Tetragonal GaAl6BN8 from first principles

The starting structure is that of GaAl3N4 (P-43m), with half of the Ga replaced by B in one ordered arrangement.

We optimised the atoms and lattice with plane-wave PBE in VASP, keeping the symmetry. We then ran the hybrid PBE0@PBE (GPAW) and mBJ (VASP) on the result. For comparison we relaxed it with the machine-learned potential PET-OMAD-S.

Computing times, on virtual CPUs of a shared server
Method | k-points | One run
PBE (VASP) | 6×6×3 | not given
mBJ (VASP) | 6×6×3 | not given
PBE0@PBE (GPAW) | 3×3×2 | 2.6 min on 2 CPUs
PET-OMAD-S | n/a | under 1 s on 1 CPU
One run is the wall time to compute the 16-atom cell from scratch, at fixed geometry with those k-points, plus any analysis of its bands, orbitals and charges, which differs between methods.

data_GaAl6BN8
_symmetry_space_group_name_H-M 'P-42m'
_symmetry_Int_Tables_number 111
_cell_length_a 4.333
_cell_length_b 4.333
_cell_length_c 8.625
_cell_angle_alpha 90
_cell_angle_beta 90
_cell_angle_gamma 90
loop_
_atom_site_label
_atom_site_fract_x
_atom_site_fract_y
_atom_site_fract_z
B1 0 0 0
N1 0.224 0.224 0.1082
N2 0.2598 0.2598 0.6346
Al1 0 0.5 0.2369
Al2 0.5 0.5 0.5
Al3 0.5 0.5 0
Ga1 0 0 0.5

Al has 4 N at 1.87 to 1.93 Å; Ga has 4 N at 1.97 Å; B has 4 N at 1.66 Å.

Property | Method and value
Band gap (eV) | PBE gives 3.27, PBE0@PBE gives 5.17, mBJ gives 4.66
Formation energy (eV/atom) | PBE gives −1.147, PET-OMAD-S gives −1.253
Volume per atom (Å³) | PBE gives 10.12, PET-OMAD-S gives 9.95
Bulk modulus (GPa) | PET-OMAD-S gives 208
Harmonic-mean electron mass (m_e) | PBE gives 0.435, mBJ gives 0.441

In PBE the gap is nearly direct; the valence edge is mainly N p; the conduction edge is mainly Al p and N s.

At 0 K, PET-OMAD-S finds no imaginary vibration in a supercell of 64 atoms.